Relaxed structures: Ti2Co2Al

In Ti2Co2Al, every Ti atom was replaced by Nb or Mo. Each began in the structure of Ti2Co2Al, and the atoms and the lattice relaxed within its symmetry.

Ti2Co2Al (Immm), relaxed in PBEsol (our DFT code):
{"group": "Immm", "cell": {"a": 4.029, "b": 4.981, "c": 6.677}, "sites": [["Al", "2b", 0, 0.5, 0.5], ["Co", "4g", 0, 0.2698, 0], ["Ti", "4i", 0, 0, 0.2971]]}

Ti2Co2Al (Immm), relaxed in LDA (VASP):
{"group": "Immm", "cell": {"a": 4.005, "b": 4.941, "c": 6.573}, "sites": [["Al", "2b", 0, 0.5, 0.5], ["Co", "4g", 0, 0.2697, 0], ["Ti", "4i", 0, 0, 0.298]]}

Ti2Co2Al (Immm), relaxed in vdW-DF3-opt1 (Quantum ESPRESSO):
{"group": "Immm", "cell": {"a": 4.027, "b": 4.988, "c": 6.68}, "sites": [["Al", "2b", 0, 0.5, 0.5], ["Co", "4g", 0, 0.2697, 0], ["Ti", "4i", 0, 0, 0.2973]]}

Ti2Co2Al (Immm), relaxed in HSE06 (our DFT code):
{"group": "Immm", "cell": {"a": 4.051, "b": 4.983, "c": 6.644}, "sites": [["Al", "2b", 0, 0.5, 0.5], ["Co", "4g", 0, 0.2668, 0], ["Ti", "4i", 0, 0, 0.2951]]}

Nb2Co2Al (Immm), relaxed in PBEsol (our DFT code):
{"group": "Immm", "cell": {"a": 3.882, "b": 4.974, "c": 7.267}, "sites": [["Al", "2b", 0, 0.5, 0.5], ["Co", "4g", 0, 0.2701, 0], ["Nb", "4i", 0, 0, 0.2961]]}

Nb2Co2Al (Immm), relaxed in LDA (VASP):
{"group": "Immm", "cell": {"a": 3.843, "b": 4.942, "c": 7.268}, "sites": [["Al", "2b", 0, 0.5, 0.5], ["Co", "4g", 0, 0.271, 0], ["Nb", "4i", 0, 0, 0.2961]]}

Nb2Co2Al (Immm), relaxed in vdW-DF3-opt1 (Quantum ESPRESSO):
{"group": "Immm", "cell": {"a": 3.879, "b": 4.981, "c": 7.288}, "sites": [["Al", "2b", 0, 0.5, 0.5], ["Co", "4g", 0, 0.2703, 0], ["Nb", "4i", 0, 0, 0.2959]]}

Nb2Co2Al (Immm), relaxed in HSE06 (our DFT code):
{"group": "Immm", "cell": {"a": 3.935, "b": 4.962, "c": 7.195}, "sites": [["Al", "2b", 0, 0.5, 0.5], ["Co", "4g", 0, 0.268, 0], ["Nb", "4i", 0, 0, 0.2922]]}

Mo2Co2Al (Immm), relaxed in PBEsol (our DFT code):
{"group": "Immm", "cell": {"a": 3.875, "b": 4.828, "c": 7.01}, "sites": [["Al", "2b", 0, 0.5, 0.5], ["Co", "4g", 0, 0.269, 0], ["Mo", "4i", 0, 0, 0.3038]]}

Mo2Co2Al (Immm), relaxed in LDA (VASP):
{"group": "Immm", "cell": {"a": 3.841, "b": 4.792, "c": 6.969}, "sites": [["Al", "2b", 0, 0.5, 0.5], ["Co", "4g", 0, 0.2692, 0], ["Mo", "4i", 0, 0, 0.3039]]}

Mo2Co2Al (Immm), relaxed in vdW-DF3-opt1 (Quantum ESPRESSO):
{"group": "Immm", "cell": {"a": 3.877, "b": 4.836, "c": 7.03}, "sites": [["Al", "2b", 0, 0.5, 0.5], ["Co", "4g", 0, 0.2691, 0], ["Mo", "4i", 0, 0, 0.3038]]}

Mo2Co2Al (Immm), relaxed in HSE06 (our DFT code):
{"group": "Immm", "cell": {"a": 3.944, "b": 4.868, "c": 6.817}, "sites": [["Al", "2b", 0, 0.5, 0.5], ["Co", "4g", 0, 0.2685, 0], ["Mo", "4i", 0, 0, 0.3064]]}

Mo2Co2Al (Immm), held on the lattice of Ti2Co2Al, relaxed in r2SCAN (our DFT code):
{"group": "Immm", "cell": {"a": 4.052, "b": 4.998, "c": 6.715}, "sites": [["Al", "2b", 0, 0.5, 0.5], ["Co", "4g", 0, 0.2719, 0], ["Mo", "4i", 0, 0, 0.3066]]}

Mo2Co2Al (Immm), held on the lattice of Ti2Co2Al, relaxed in PBEsol (our DFT code):
{"group": "Immm", "cell": {"a": 4.029, "b": 4.981, "c": 6.677}, "sites": [["Al", "2b", 0, 0.5, 0.5], ["Co", "4g", 0, 0.2722, 0], ["Mo", "4i", 0, 0, 0.3071]]}

Mo2Co2Al (Immm), held on the lattice of Ti2Co2Al, relaxed in LDA (VASP):
{"group": "Immm", "cell": {"a": 4.005, "b": 4.941, "c": 6.574}, "sites": [["Al", "2b", 0, 0.5, 0.5], ["Co", "4g", 0, 0.2731, 0], ["Mo", "4i", 0, 0, 0.3068]]}

Mo2Co2Al (Immm), held on the lattice of Ti2Co2Al, relaxed in vdW-DF3-opt1 (Quantum ESPRESSO):
{"group": "Immm", "cell": {"a": 4.027, "b": 4.988, "c": 6.68}, "sites": [["Al", "2b", 0, 0.5, 0.5], ["Co", "4g", 0, 0.2724, 0], ["Mo", "4i", 0, 0, 0.307]]}

Mo2Co2Al (Immm), held on the lattice of Ti2Co2Al, relaxed in HSE06 (our DFT code):
{"group": "Immm", "cell": {"a": 4.05, "b": 4.983, "c": 6.646}, "sites": [["Al", "2b", 0, 0.5, 0.5], ["Co", "4g", 0, 0.2716, 0], ["Mo", "4i", 0, 0, 0.308]]}
